Relaxed structures: GeSi3C4

In GeSi3C4, every Si atom was replaced by Sn or Pb. Each began in the structure of GeSi3C4, and the atoms and the lattice relaxed within its symmetry.

GeSi3C4 (Pmm2), unstable to distortion according to a learned potential, relaxed in r2SCAN+rVV10 (VASP):
{"group": "Pmm2", "cell": {"a": 2.602, "b": 2.852, "c": 12.231}, "sites": [["C", "1a", 0, 0, 0.4762], ["C", "1b", 0, 0.5, 0.4021], ["C", "1c", 0.5, 0, 0.5466], ["C", "1d", 0.5, 0.5, 0.3318], ["Ge", "1a", 0, 0, 0.0537], ["Si", "1b", 0, 0.5, 0.8114], ["Si", "1c", 0.5, 0, 0.2335], ["Si", "1d", 0.5, 0.5, 0.6447]]}

GeSi3C4 (Pmm2), unstable to distortion according to a learned potential, relaxed in rev-vdW-DF2 (VASP):
{"group": "Pmm2", "cell": {"a": 2.605, "b": 2.855, "c": 12.219}, "sites": [["C", "1a", 0, 0, 0.4767], ["C", "1b", 0, 0.5, 0.4019], ["C", "1c", 0.5, 0, 0.5466], ["C", "1d", 0.5, 0.5, 0.3322], ["Ge", "1a", 0, 0, 0.0475], ["Si", "1b", 0, 0.5, 0.8167], ["Si", "1c", 0.5, 0, 0.2317], ["Si", "1d", 0.5, 0.5, 0.6466]]}

GeSi3C4 (Pmm2), unstable to distortion according to a learned potential, relaxed in LDA (CP2K):
{"group": "Pmm2", "cell": {"a": 2.57, "b": 2.807, "c": 12.001}, "sites": [["C", "1a", 0, 0, 0.477], ["C", "1b", 0, 0.5, 0.4016], ["C", "1c", 0.5, 0, 0.5471], ["C", "1d", 0.5, 0.5, 0.3316], ["Ge", "1a", 0, 0, 0.0441], ["Si", "1b", 0, 0.5, 0.8204], ["Si", "1c", 0.5, 0, 0.2296], ["Si", "1d", 0.5, 0.5, 0.6486]]}

GeSn3C4 (Pmm2), unstable to distortion according to a learned potential, relaxed in r2SCAN+rVV10 (VASP):
{"group": "Pmm2", "cell": {"a": 2.683, "b": 2.985, "c": 15.602}, "sites": [["C", "1a", 0, 0, 0.4681], ["C", "1b", 0, 0.5, 0.4023], ["C", "1c", 0.5, 0, 0.5161], ["C", "1d", 0.5, 0.5, 0.3543], ["Ge", "1a", 0, 0, 0.0254], ["Sn", "1b", 0, 0.5, 0.8636], ["Sn", "1c", 0.5, 0, 0.244], ["Sn", "1d", 0.5, 0.5, 0.6263]]}

GeSn3C4 (Pmm2), unstable to distortion according to a learned potential, relaxed in rev-vdW-DF2 (VASP):
{"group": "Pmm2", "cell": {"a": 2.694, "b": 2.999, "c": 15.567}, "sites": [["C", "1a", 0, 0, 0.4684], ["C", "1b", 0, 0.5, 0.4021], ["C", "1c", 0.5, 0, 0.5161], ["C", "1d", 0.5, 0.5, 0.3544], ["Ge", "1a", 0, 0, 0.0271], ["Sn", "1b", 0, 0.5, 0.8616], ["Sn", "1c", 0.5, 0, 0.2425], ["Sn", "1d", 0.5, 0.5, 0.6278]]}

GeSn3C4 (Pmm2), unstable to distortion according to a learned potential, relaxed in LDA (CP2K):
{"group": "Pmm2", "cell": {"a": 2.649, "b": 2.945, "c": 15.252}, "sites": [["C", "1a", 0, 0, 0.4678], ["C", "1b", 0, 0.5, 0.4019], ["C", "1c", 0.5, 0, 0.5164], ["C", "1d", 0.5, 0.5, 0.3533], ["Ge", "1a", 0, 0, 0.0285], ["Sn", "1b", 0, 0.5, 0.8624], ["Sn", "1c", 0.5, 0, 0.2418], ["Sn", "1d", 0.5, 0.5, 0.6278]]}

GePb3C4 (Pmm2), unstable to distortion according to a learned potential, relaxed in rev-vdW-DF2 (VASP):
{"group": "Pmm2", "cell": {"a": 2.743, "b": 3.178, "c": 15.666}, "sites": [["C", "1a", 0, 0, 0.4718], ["C", "1b", 0, 0.5, 0.3981], ["C", "1c", 0.5, 0, 0.5135], ["C", "1d", 0.5, 0.5, 0.3566], ["Ge", "1a", 0, 0, 0.0309], ["Pb", "1b", 0, 0.5, 0.8602], ["Pb", "1c", 0.5, 0, 0.2354], ["Pb", "1d", 0.5, 0.5, 0.6335]]}

GePb3C4 (Pmm2), unstable to distortion according to a learned potential, relaxed in LDA (CP2K):
{"group": "Pmm2", "cell": {"a": 2.688, "b": 3.035, "c": 15.505}, "sites": [["C", "1a", 0, 0, 0.4692], ["C", "1b", 0, 0.5, 0.4012], ["C", "1c", 0.5, 0, 0.5142], ["C", "1d", 0.5, 0.5, 0.3563], ["Ge", "1a", 0, 0, 0.0289], ["Pb", "1b", 0, 0.5, 0.8603], ["Pb", "1c", 0.5, 0, 0.2384], ["Pb", "1d", 0.5, 0.5, 0.6316]]}
